Relaxed structures: Na2PdSe2

The amount of Cl in Na2PdSe2 was varied, by putting it in place of one Se atom (site 2 of 2) in cells of 50, 30 and 20 atoms. In each cell the atoms and the lattice relaxed.

Na2PdSe2 (Cmc21), relaxed in r2SCAN (our DFT code):
{"group": "Cmc2_1", "cell": {"a": 3.711, "b": 10.709, "c": 11.318}, "sites": [["Na", "4a", 0, 0.0635, 0.9997], ["Na", "4a", 0, 0.3241, 0.7792], ["Pd", "4a", 0, 0.3648, 0.1209], ["Se", "4a", 0, 0.0467, 0.7405], ["Se", "4a", 0, 0.2224, 0.4999]]}

Na2PdSe2 (Cmc21), relaxed in SG4 (VASP):
{"group": "Cmc2_1", "cell": {"a": 3.693, "b": 10.705, "c": 11.228}, "sites": [["Na", "4a", 0, 0.065, 0.002], ["Na", "4a", 0, 0.3282, 0.777], ["Pd", "4a", 0, 0.3634, 0.1208], ["Se", "4a", 0, 0.0522, 0.7414], ["Se", "4a", 0, 0.2198, 0.4989]]}

Na2PdSe2 (Cmc21), relaxed in r2SCAN+D3(BJ) (our DFT code):
{"group": "Cmc2_1", "cell": {"a": 3.692, "b": 10.567, "c": 11.157}, "sites": [["Na", "4a", 0, 0.0623, 0.0004], ["Na", "4a", 0, 0.325, 0.7792], ["Pd", "4a", 0, 0.3637, 0.1207], ["Se", "4a", 0, 0.0464, 0.7419], ["Se", "4a", 0, 0.2246, 0.498]]}

Na2PdSe2 (Cmc21), relaxed in HSE06 (our DFT code):
{"group": "Cmc2_1", "cell": {"a": 3.702, "b": 10.763, "c": 11.397}, "sites": [["Na", "4a", 0, 0.0653, 0.9986], ["Na", "4a", 0, 0.3247, 0.7798], ["Pd", "4a", 0, 0.3656, 0.1211], ["Se", "4a", 0, 0.0478, 0.7393], ["Se", "4a", 0, 0.2199, 0.5013]]}

Cl substituting for Se (site 2 of 2) in Na2PdSe2 (Cmc21), 5% Cl, relaxed in r2SCAN (our DFT code):
50
Lattice="-9.287 5.3328 0.0179 -9.287 -5.3328 -0.0179 0 0.038 11.3415" pbc="T T T"
Na -9.289 -4.659 -0.015
Se -11.133 -2.354 -0.002
Na -7.43 0.645 0.025
Na -14.857 0.674 0.003
Na -11.15 0.684 0.004
Na -3.709 0.684 0.004
Se -13.013 2.979 0.016
Na -7.43 3.474 2.371
Na -12.998 -1.873 2.497
Na -9.258 -1.875 2.497
Na -5.601 -1.875 2.497
Na -11.148 3.46 2.515
Se -9.296 -4.865 2.927
Se -14.85 0.468 2.945
Se -11.12 0.502 2.95
Se -3.739 0.502 2.95
Se -7.43 0.564 2.974
Pd -11.163 -3.896 4.28
Pd -7.43 -3.915 4.28
Pd -12.983 1.437 4.298
Pd -9.334 1.468 4.317
Pd -5.525 1.468 4.317
Se -9.286 -2.966 5.638
Se -5.574 -2.966 5.638
Na -7.43 -0.683 5.635
Se -12.975 -2.938 5.699
Na -14.841 -0.681 5.685
Na -11.136 -0.666 5.689
Na -3.724 -0.666 5.689
Se -11.171 2.395 5.717
Na -9.305 4.652 5.703
Cl -7.43 2.474 5.789
Na -11.129 -3.415 8.15
Na -7.43 -3.419 8.149
Na -13.017 1.918 8.168
Na -9.321 1.914 8.228
Na -5.538 1.914 8.228
Se -14.862 -0.463 8.608
Se -11.148 -0.447 8.614
Se -7.43 -0.447 8.574
Se -3.712 -0.447 8.614
Se -9.284 4.87 8.626
Pd -9.286 -1.395 9.95
Pd -5.574 -1.395 9.95
Pd -12.999 -1.398 9.968
Pd -11.147 3.935 9.986
Pd -7.43 3.916 9.977
Se -7.43 -2.342 11.315
Se -9.289 2.982 11.342
Se -5.57 2.982 11.342

Cl substituting for Se (site 2 of 2) in Na2PdSe2 (Cmc21), 5% Cl, relaxed in PBEsol (our DFT code):
50
Lattice="-9.2406 5.3197 0.0146 -9.2406 -5.3197 -0.0146 0 0.0309 11.2823" pbc="T T T"
Se -11.078 -2.313 0.012
Se -12.947 3.007 0.026
Se -9.243 2.97 0.014
Se -5.542 2.97 0.014
Na -7.392 3.509 2.374
Na -12.93 -1.818 2.495
Na -9.215 -1.837 2.491
Na -5.57 -1.837 2.491
Na -11.095 3.501 2.509
Se -9.257 -4.795 2.904
Se -14.769 0.524 2.918
Se -11.046 0.569 2.941
Se -7.392 0.597 2.931
Se -3.739 0.569 2.941
Pd -11.109 -3.875 4.262
Pd -7.392 -3.897 4.262
Pd -12.917 1.445 4.276
Pd -9.255 1.482 4.305
Pd -5.53 1.482 4.305
Se -9.246 -2.996 5.626
Se -5.539 -2.996 5.626
Na -14.759 -0.694 5.635
Na -11.081 -0.691 5.643
Na -7.392 -0.716 5.581
Na -3.704 -0.691 5.643
Na -9.266 4.625 5.649
Se -12.922 -2.971 5.676
Se -11.103 2.349 5.69
Cl -7.392 2.402 5.721
Na -11.071 -3.453 8.135
Na -7.392 -3.461 8.129
Na -12.954 1.867 8.149
Na -9.28 1.856 8.222
Na -5.505 1.856 8.222
Se -7.392 -0.511 8.515
Se -14.787 -0.524 8.551
Se -11.095 -0.505 8.56
Se -3.69 -0.505 8.56
Se -9.238 4.795 8.565
Pd -12.936 -1.409 9.921
Pd -9.238 -1.408 9.899
Pd -5.547 -1.408 9.899
Pd -11.09 3.911 9.935
Pd -7.392 3.886 9.922
Na -9.243 -4.597 11.247
Se -7.392 -2.314 11.269
Na -14.783 0.723 11.262
Na -11.095 0.734 11.271
Na -7.392 0.697 11.277
Na -3.69 0.734 11.271

Cl substituting for Se (site 2 of 2) in Na2PdSe2 (Cmc21), 5% Cl, relaxed in SG4 (VASP):
50
Lattice="-9.2369 5.3316 0.0178 -9.2369 -5.3316 -0.0178 0 0.0379 11.2595" pbc="T T T"
Se -11.075 -2.328 0.01
Se -12.941 3.004 0.027
Se -9.24 2.972 0.016
Se -5.539 2.972 0.016
Na -7.39 3.525 2.385
Na -12.925 -1.82 2.501
Na -9.21 -1.831 2.494
Na -5.569 -1.831 2.494
Na -11.09 3.512 2.518
Se -9.248 -4.797 2.893
Se -14.768 0.535 2.91
Se -11.042 0.567 2.925
Se -7.39 0.614 2.933
Se -3.737 0.567 2.925
Pd -11.11 -3.878 4.246
Pd -7.39 -3.897 4.248
Pd -12.906 1.454 4.264
Pd -9.265 1.491 4.296
Pd -5.514 1.491 4.296
Se -9.24 -2.997 5.607
Se -5.539 -2.997 5.607
Na -14.75 -0.688 5.617
Na -11.075 -0.685 5.622
Na -7.39 -0.708 5.569
Na -3.704 -0.685 5.622
Na -9.266 4.643 5.635
Se -12.913 -2.968 5.668
Se -11.103 2.364 5.686
Cl -7.39 2.412 5.702
Na -11.067 -3.458 8.124
Na -7.39 -3.464 8.113
Na -12.949 1.874 8.141
Na -9.275 1.865 8.209
Na -5.504 1.865 8.209
Se -14.784 -0.522 8.535
Se -11.088 -0.504 8.541
Se -7.39 -0.512 8.505
Se -3.691 -0.504 8.541
Se -9.232 4.809 8.553
Pd -12.929 -1.411 9.899
Pd -9.236 -1.411 9.88
Pd -5.543 -1.411 9.88
Pd -11.087 3.92 9.916
Pd -7.39 3.898 9.908
Na -9.237 -4.605 11.217
Se -7.39 -2.317 11.245
Na -14.779 0.726 11.235
Na -11.089 0.737 11.241
Na -3.69 0.737 11.241
Na -7.39 0.701 11.258

Cl substituting for Se (site 2 of 2) in Na2PdSe2 (Cmc21), 5% Cl, relaxed in r2SCAN+D3(BJ) (our DFT code):
50
Lattice="-9.2374 5.2635 0.0195 -9.2374 -5.2635 -0.0195 0 0.0414 11.1801" pbc="T T T"
Se -7.39 -2.375 -0.005
Se -11.073 -2.35 0.018
Na -7.39 0.626 0.014
Se -12.944 2.914 0.037
Se -9.241 2.882 0.024
Se -5.539 2.882 0.024
Na -7.39 3.438 2.35
Na -12.925 -1.84 2.459
Na -9.207 -1.842 2.459
Na -5.573 -1.842 2.459
Na -11.092 3.424 2.479
Se -9.245 -4.804 2.87
Se -14.772 0.46 2.889
Se -11.058 0.491 2.892
Se -3.721 0.491 2.892
Se -7.39 0.555 2.913
Pd -7.39 -3.851 4.221
Pd -11.105 -3.832 4.219
Pd -12.912 1.431 4.239
Pd -9.282 1.462 4.256
Pd -5.498 1.462 4.256
Se -12.908 -2.874 5.637
Se -9.237 -2.901 5.577
Se -5.543 -2.901 5.577
Na -14.768 -0.66 5.596
Na -7.39 -0.653 5.55
Na -11.076 -0.642 5.601
Na -3.704 -0.642 5.601
Na -9.249 4.603 5.616
Se -11.109 2.389 5.657
Cl -7.39 2.46 5.725
Na -11.069 -3.374 8.036
Na -7.39 -3.376 8.031
Na -12.948 1.889 8.055
Na -9.267 1.888 8.101
Na -5.513 1.888 8.101
Se -7.39 -0.431 8.437
Se -14.783 -0.449 8.472
Se -11.088 -0.433 8.477
Se -3.692 -0.433 8.477
Se -9.234 4.814 8.491
Pd -12.929 -1.389 9.828
Pd -9.236 -1.385 9.81
Pd -5.544 -1.385 9.81
Pd -11.088 3.875 9.848
Pd -7.39 3.856 9.84
Na -9.239 -4.572 11.158
Na -14.779 0.691 11.178
Na -11.092 0.702 11.177
Na -3.688 0.702 11.177

Cl substituting for Se (site 2 of 2) in Na2PdSe2 (Cmc21), 5% Cl, relaxed in HSE06 (our DFT code):
50
Lattice="-9.2714 5.3603 0.0171 -9.2714 -5.3603 -0.0171 0 0.0362 11.4205" pbc="T T T"
Na -9.274 -4.661 -0.001
Na -14.831 0.699 0.016
Na -11.132 0.708 0.019
Na -7.417 0.664 0.045
Na -3.702 0.708 0.019
Na -7.417 3.494 2.373
Na -12.979 -1.875 2.506
Na -9.244 -1.878 2.507
Na -5.59 -1.878 2.507
Na -11.127 3.485 2.523
Se -9.283 -4.88 2.958
Se -14.823 0.481 2.975
Se -11.101 0.521 2.987
Se -3.734 0.521 2.987
Se -7.417 0.569 3.01
Pd -11.141 -3.924 4.308
Pd -7.417 -3.947 4.304
Pd -12.965 1.436 4.325
Pd -9.319 1.469 4.35
Pd -5.515 1.469 4.35
Se -12.946 -2.983 5.722
Se -9.27 -3.012 5.661
Se -5.565 -3.012 5.661
Na -14.803 -0.7 5.738
Na -11.114 -0.691 5.743
Na -7.417 -0.719 5.679
Na -3.721 -0.691 5.743
Se -11.16 2.378 5.739
Cl -7.417 2.462 5.804
Na -9.303 4.661 5.755
Na -11.108 -3.44 8.197
Na -7.417 -3.446 8.199
Na -12.998 1.921 8.214
Na -9.314 1.912 8.296
Na -5.52 1.912 8.296
Se -7.417 -0.463 8.643
Se -14.835 -0.48 8.68
Se -11.131 -0.461 8.688
Se -3.703 -0.461 8.688
Se -9.271 4.88 8.697
Pd -12.977 -1.397 10.036
Pd -9.27 -1.394 10.014
Pd -5.565 -1.394 10.014
Pd -7.417 3.944 10.04
Pd -11.128 3.963 10.053
Se -11.114 -2.3 11.402
Se -7.417 -2.33 11.374
Se -9.273 3.021 11.401
Se -5.562 3.021 11.401
Se -12.992 3.061 11.419

Cl substituting for Se (site 2 of 2) in Na2PdSe2 (Cmc21), 8.33% Cl, spin-polarized, relaxed in r2SCAN (our DFT code):
30
Lattice="5.5729 -5.3256 -0.0389 -5.5729 -5.3256 -0.0389 0 -0.0829 -11.3501" pbc="T T T"
Na 0.012 -10.073 -11.412
Na 1.858 -4.754 -11.375
Na -1.869 -4.748 -11.373
Na 1.858 -1.983 -8.993
Na 0.028 -7.256 -8.895
Na -1.885 -1.93 -8.856
Se 0.042 -10.246 -8.455
Se -1.899 -4.92 -8.416
Se 1.858 -4.881 -8.448
Pd -0.036 -3.952 -7.095
Pd 3.751 -3.952 -7.095
Pd -3.715 -3.959 -7.047
Se 0.013 -8.337 -5.711
Na -1.848 -6.075 -5.689
Na 1.858 -6.054 -5.745
Se -1.871 -3.011 -5.672
Cl 1.858 -2.906 -5.591
Na -0.01 -0.749 -5.65
Na 1.858 -8.755 -3.251
Na -1.82 -8.78 -3.204
Na -0.037 -3.454 -3.166
Se -1.876 -5.823 -2.773
Se 1.858 -5.777 -2.802
Se 0.018 -0.498 -2.734
Pd -3.715 -6.785 -1.415
Pd 0.002 -6.753 -1.446
Pd 3.714 -6.753 -1.446
Se -1.832 -7.708 -0.066
Se 1.858 -7.703 -0.088
Se -0.025 -2.382 -0.027

Cl substituting for Se (site 2 of 2) in Na2PdSe2 (Cmc21), 8.33% Cl, spin-polarized, relaxed in PBEsol (our DFT code):
30
Lattice="5.5425 -5.3109 -0.0347 -5.5425 -5.3109 -0.0347 0 -0.074 -11.2949" pbc="T T T"
Se -1.821 -7.725 -11.339
Se -0.026 -2.414 -11.304
Na 1.848 -1.915 -8.924
Na 0.027 -7.187 -8.847
Na -1.875 -1.876 -8.812
Se 0.016 -10.144 -8.407
Se -1.863 -4.834 -8.372
Se 1.848 -4.808 -8.42
Pd -3.695 -3.934 -7.011
Pd -0.019 -3.915 -7.043
Pd 3.714 -3.915 -7.043
Se 0.006 -8.348 -5.665
Na -1.831 -6.073 -5.674
Na 1.848 -6.062 -5.736
Se -1.853 -3.037 -5.63
Cl 1.848 -2.962 -5.618
Na -0.017 -0.762 -5.64
Na 1.848 -8.774 -3.197
Na -1.807 -8.799 -3.145
Na -0.041 -3.488 -3.111
Se -1.868 -5.858 -2.766
Se 1.848 -5.82 -2.8
Se 0.021 -0.547 -2.732
Pd -3.695 -6.776 -1.397
Pd 0.001 -6.743 -1.434
Pd 3.694 -6.743 -1.434
Na 0.009 -9.942 -0.071
Se 1.848 -7.649 -0.07
Na -1.857 -4.631 -0.037
Na 1.848 -4.634 -0.045

Cl substituting for Se (site 2 of 2) in Na2PdSe2 (Cmc21), 8.33% Cl, spin-polarized, relaxed in r2SCAN+D3(BJ) (our DFT code):
30
Lattice="5.5427 -5.2585 -0.0416 -5.5427 -5.2585 -0.0416 0 -0.0887 -11.191" pbc="T T T"
Na 0.011 -9.969 -11.262
Se -1.82 -7.724 -11.239
Na -1.859 -4.711 -11.221
Se -0.028 -2.466 -11.197
Na 1.848 -1.955 -8.86
Na 0.027 -7.165 -8.779
Na -1.875 -1.906 -8.737
Se 0.04 -10.127 -8.357
Se 1.848 -4.828 -8.35
Se -1.888 -4.869 -8.315
Pd -0.033 -3.894 -6.997
Pd 3.728 -3.894 -6.997
Pd -3.695 -3.903 -6.95
Na 1.848 -5.963 -5.67
Se 0.012 -8.212 -5.618
Na -1.842 -5.993 -5.619
Se -1.86 -2.954 -5.576
Na -0.006 -0.734 -5.577
Cl 1.848 -2.858 -5.498
Na -1.813 -8.673 -3.174
Na 1.848 -8.65 -3.2
Na -0.035 -3.415 -3.133
Se -1.867 -5.745 -2.75
Se 1.848 -5.697 -2.781
Se 0.019 -0.487 -2.709
Pd -3.695 -6.714 -1.394
Pd 0.002 -6.679 -1.427
Pd 3.693 -6.679 -1.427
Se 1.848 -7.63 -0.071
Na 1.848 -4.622 -0.039

Cl substituting for Se (site 2 of 2) in Na2PdSe2 (Cmc21), 8.33% Cl, spin-polarized, relaxed in HSE06 (our DFT code):
30
Lattice="5.5631 -5.3578 -0.0384 -5.5631 -5.3578 -0.0384 0 -0.0817 -11.4228" pbc="T T T"
Na 0.017 -10.112 -11.462
Na -1.872 -4.754 -11.423
Na 1.854 -4.76 -11.438
Na 1.854 -2.001 -9.068
Na 0.027 -7.291 -8.95
Na -1.882 -1.933 -8.912
Se 0.059 -10.294 -8.486
Se 1.854 -4.921 -8.51
Se -1.914 -4.936 -8.447
Pd -3.709 -3.984 -7.082
Pd -0.024 -3.984 -7.141
Pd 3.733 -3.984 -7.141
Se 0.01 -8.413 -5.761
Na 1.854 -6.123 -5.784
Na -1.834 -6.126 -5.712
Se -1.865 -3.055 -5.723
Na -0.02 -0.768 -5.674
Cl 1.854 -2.939 -5.633
Na 1.854 -8.813 -3.284
Na -1.809 -8.839 -3.222
Na -0.045 -3.481 -3.184
Se -1.874 -5.869 -2.778
Se 1.854 -5.821 -2.81
Se 0.02 -0.511 -2.74
Pd 0.003 -6.782 -1.462
Pd 3.706 -6.782 -1.462
Pd -3.709 -6.817 -1.427
Se -1.826 -7.727 -0.087
Se 1.854 -7.718 -0.111
Se -0.029 -2.369 -0.049

Cl substituting for Se (site 2 of 2) in Na2PdSe2 (Cmc21), 12.5% Cl, spin-polarized, relaxed in r2SCAN (our DFT code) (doubtful):
20
Lattice="1.8622 5.3012 0.0382 -7.4435 -0.0018 0.0097 3.7068 0.0873 11.3489" pbc="T T T"
Se -5.584 2.959 0.03
Na -3.731 0.646 0.062
Na -3.675 3.437 2.437
Na -0.04 3.454 2.533
Se 0.018 0.438 2.929
Se -3.735 0.528 3.003
Pd -1.757 1.428 4.306
Pd 1.759 1.438 4.321
Na -1.863 4.637 5.7
Na 1.857 4.62 5.745
Se -0.007 2.397 5.779
Cl -3.734 2.466 5.782
Na -1.858 1.968 8.193
Na 1.822 1.955 8.21
Se -1.879 4.926 8.628
Se 1.842 4.902 8.656
Pd -0.02 3.961 9.99
Pd 3.709 3.967 9.985
Na 3.718 0.768 11.33
Se 1.848 3.012 11.331

Cl substituting for Se (site 2 of 2) in Na2PdSe2 (Cmc21), 12.5% Cl, spin-polarized, relaxed in PBEsol (our DFT code):
20
Lattice="1.8532 5.2951 0.0395 -7.3991 -0.0048 0.0104 3.6836 0.0923 11.2806" pbc="T T T"
Na -3.707 0.66 0.044
Se -5.551 2.983 0.044
Na -3.655 3.476 2.446
Na -0.035 3.491 2.531
Se 0.007 0.503 2.912
Se -3.71 0.577 2.973
Pd -1.761 1.45 4.294
Pd 1.759 1.453 4.302
Na -1.839 4.618 5.648
Cl -3.699 2.397 5.7
Na 1.847 4.594 5.688
Se -0.005 2.363 5.76
Na -1.848 1.931 8.174
Na 1.806 1.916 8.193
Se -1.868 4.874 8.571
Se 1.829 4.851 8.593
Pd -0.021 3.949 9.933
Pd 3.687 3.958 9.927
Na 3.695 0.789 11.252
Se 1.837 3.038 11.272

Cl substituting for Se (site 2 of 2) in Na2PdSe2 (Cmc21), 12.5% Cl, spin-polarized, relaxed in r2SCAN+D3(BJ) (our DFT code):
20
Lattice="1.853 5.2351 0.0409 -7.4024 -0.0033 0.0109 3.6844 0.0945 11.1869" pbc="T T T"
Na -3.712 0.625 0.053
Se -5.554 2.896 0.055
Na -3.65 3.4 2.414
Na -0.04 3.415 2.494
Se 0.015 0.425 2.873
Se -3.713 0.517 2.945
Pd -1.749 1.424 4.248
Pd 1.752 1.435 4.258
Na -1.856 4.599 5.619
Se -0.005 2.395 5.715
Cl -3.707 2.453 5.714
Na 1.856 4.576 5.659
Na -1.858 1.946 8.078
Na 1.814 1.936 8.091
Se -1.872 4.879 8.495
Se 1.829 4.857 8.524
Pd 3.686 3.915 9.849
Pd -0.023 3.907 9.853
Na 3.696 0.751 11.168
Se 1.836 2.956 11.191
